Orthorhombic Cd3ZnTeSe3 from first principles

Cd3ZnTeSe3 was built from Cd3ZnTe4 (Amm2; itself made from CdTe by substitution) by replacing 75% of the Te by Se in an ordered pattern.

We optimised the atoms and lattice with plane-wave r2SCAN in VASP, keeping the symmetry. We then ran the hybrid HSE06@PBE (GPAW) on the result. For comparison we relaxed it with PBEsol (VASP) and the machine-learned potential PET-OMAD-S+D3(BJ).

Computing times, on virtual CPUs of a shared Intel Xeon server
Method | k-points | One run
r2SCAN (VASP) | 6×4×4 | not given
r2SCAN (GPAW) | 6×4×4 | 7 min on 8 CPUs
PBEsol (VASP) | 6×4×4 | not given
GLLB-SC (GPAW) | 6×4×4 | 92 s on 2 CPUs
HSE06@PBE (GPAW) | 3×2×2 | 84 s on 2 CPUs
PET-OMAD-S+D3(BJ) | n/a | under 1 s on 1 CPU
One run is the wall time to compute the 8-atom cell from scratch, at fixed geometry with those k-points, plus any analysis of its bands, orbitals and charges, which differs between methods.

Spin-orbit coupling is left out of the properties listed below, though the crystal holds Te.

Orthorhombic, Amm2 (No. 38), with a = 4.341 Å, b = 8.641 Å, c = 12.274 Å
Zn 2a (0, 0, 0.9910)
Cd 4e (1/2, 0.257, 0.2548), 2a (0, 0, 0.4998)
Se 2b (1/2, 0, 0.6237), 4d (0, 0.261, 0.3807)
Te 2b (1/2, 0, 0.1146)

Zn has 2 Se at 2.47 and 2 Te at 2.65 Å.

Band gap (eV): r2SCAN gives 1.05, HSE06@PBE gives 1.36, PBEsol gives 0.52
Formation energy (eV/atom): r2SCAN gives −0.710, PBEsol gives −0.523, PET-OMAD-S+D3(BJ) gives −0.443
Volume per atom (Å³): r2SCAN gives 28.77, PBEsol gives 28.11, PET-OMAD-S+D3(BJ) gives 27.13
Bulk modulus (GPa): PET-OMAD-S+D3(BJ) gives 56
Harmonic-mean electron mass (m_e): r2SCAN gives 0.097, PBEsol gives 0.055
Harmonic-mean hole mass (m_e): r2SCAN gives 0.24, PBEsol gives 0.15

In r2SCAN the gap is direct; the valence edge is mainly Se p and Te p; the conduction edge is mainly Cd s and Se s.

At 0 K, PET-OMAD-S+D3(BJ) finds no imaginary vibration in a supercell of 16 atoms.